Relaxed structures: Ta3Sn

In Ta3Sn, one Sn atom in 8 was replaced by Ru or Ir. All runs used one cell of 32 atoms, in which the atoms and the lattice relaxed.

Ta3Sn (Pm-3n), relaxed in r2SCAN+D3(BJ)-ATM+SOC:
{"group": "Pm-3n", "cell": {"a": 5.277}, "sites": [["Sn", "2a", 0, 0, 0], ["Ta", "6d", 0, 0.25, 0.5]]}

Ru substituting for Sn in Ta3Sn (Pm-3n), 1 in 8, relaxed in r2SCAN:
{"group": "Im-3", "cell": {"a": 10.547}, "sites": [["Ru", "2a", 0, 0, 0], ["Sn", "6b", 0, 0, 0.5], ["Sn", "8c", 0.25, 0.25, 0.25], ["Ta", "24g", 0, 0.1225, 0.2456], ["Ta", "24g", 0, 0.3741, 0.2471]]}

Ru substituting for Sn in Ta3Sn (Pm-3n), 1 in 8, relaxed in PBEsol:
{"group": "Im-3", "cell": {"a": 10.482}, "sites": [["Ru", "2a", 0, 0, 0], ["Sn", "6b", 0, 0, 0.5], ["Sn", "8c", 0.25, 0.25, 0.25], ["Ta", "24g", 0, 0.1227, 0.2451], ["Ta", "24g", 0, 0.3744, 0.2474]]}

Ru substituting for Sn in Ta3Sn (Pm-3n), 1 in 8, relaxed in r2SCAN+D3(BJ)-ATM+SOC:
{"group": "Im-3", "cell": {"a": 10.516}, "sites": [["Ru", "2a", 0, 0, 0], ["Sn", "6b", 0, 0, 0.5], ["Sn", "8c", 0.25, 0.25, 0.25], ["Ta", "24g", 0, 0.1226, 0.2457], ["Ta", "24g", 0, 0.3741, 0.2473]]}

Ru substituting for Sn in Ta3Sn (Pm-3n), 1 in 8, relaxed in HSE06:
{"group": "Im-3", "cell": {"a": 10.543}, "sites": [["Ru", "2a", 0, 0, 0], ["Sn", "6b", 0, 0, 0.5], ["Sn", "8c", 0.25, 0.25, 0.25], ["Ta", "24g", 0, 0.1223, 0.2455], ["Ta", "24g", 0, 0.3739, 0.2466]]}

Ru substituting for Sn in Ta3Sn (Pm-3n), 1 in 8, relaxed in HISS:
{"group": "Im-3", "cell": {"a": 10.521}, "sites": [["Ru", "2a", 0, 0, 0], ["Sn", "6b", 0, 0, 0.5], ["Sn", "8c", 0.25, 0.25, 0.25], ["Ta", "24g", 0, 0.1223, 0.2459], ["Ta", "24g", 0, 0.3738, 0.2466]]}

Ir substituting for Sn in Ta3Sn (Pm-3n), 1 in 8, relaxed in r2SCAN:
{"group": "Im-3", "cell": {"a": 10.548}, "sites": [["Ir", "2a", 0, 0, 0], ["Sn", "6b", 0, 0, 0.5], ["Sn", "8c", 0.25, 0.25, 0.25], ["Ta", "24g", 0, 0.1224, 0.2462], ["Ta", "24g", 0, 0.3737, 0.247]]}

Ir substituting for Sn in Ta3Sn (Pm-3n), 1 in 8, relaxed in PBEsol:
{"group": "Im-3", "cell": {"a": 10.482}, "sites": [["Ir", "2a", 0, 0, 0], ["Sn", "6b", 0, 0, 0.5], ["Sn", "8c", 0.25, 0.25, 0.25], ["Ta", "24g", 0, 0.1226, 0.2457], ["Ta", "24g", 0, 0.3741, 0.2473]]}

Ir substituting for Sn in Ta3Sn (Pm-3n), 1 in 8, relaxed in r2SCAN+D3(BJ)-ATM+SOC:
{"group": "Im-3", "cell": {"a": 10.517}, "sites": [["Ir", "2a", 0, 0, 0], ["Sn", "6b", 0, 0, 0.5], ["Sn", "8c", 0.25, 0.25, 0.25], ["Ta", "24g", 0, 0.1225, 0.2461], ["Ta", "24g", 0, 0.3738, 0.2472]]}

Ir substituting for Sn in Ta3Sn (Pm-3n), 1 in 8, relaxed in HSE06:
{"group": "Im-3", "cell": {"a": 10.543}, "sites": [["Ir", "2a", 0, 0, 0], ["Sn", "6b", 0, 0, 0.5], ["Sn", "8c", 0.25, 0.25, 0.25], ["Ta", "24g", 0, 0.1223, 0.2464], ["Ta", "24g", 0, 0.3735, 0.2465]]}

Ir substituting for Sn in Ta3Sn (Pm-3n), 1 in 8, relaxed in HISS:
{"group": "Im-3", "cell": {"a": 10.521}, "sites": [["Ir", "2a", 0, 0, 0], ["Sn", "6b", 0, 0, 0.5], ["Sn", "8c", 0.25, 0.25, 0.25], ["Ta", "24g", 0, 0.1223, 0.2469], ["Ta", "24g", 0, 0.3735, 0.2465]]}
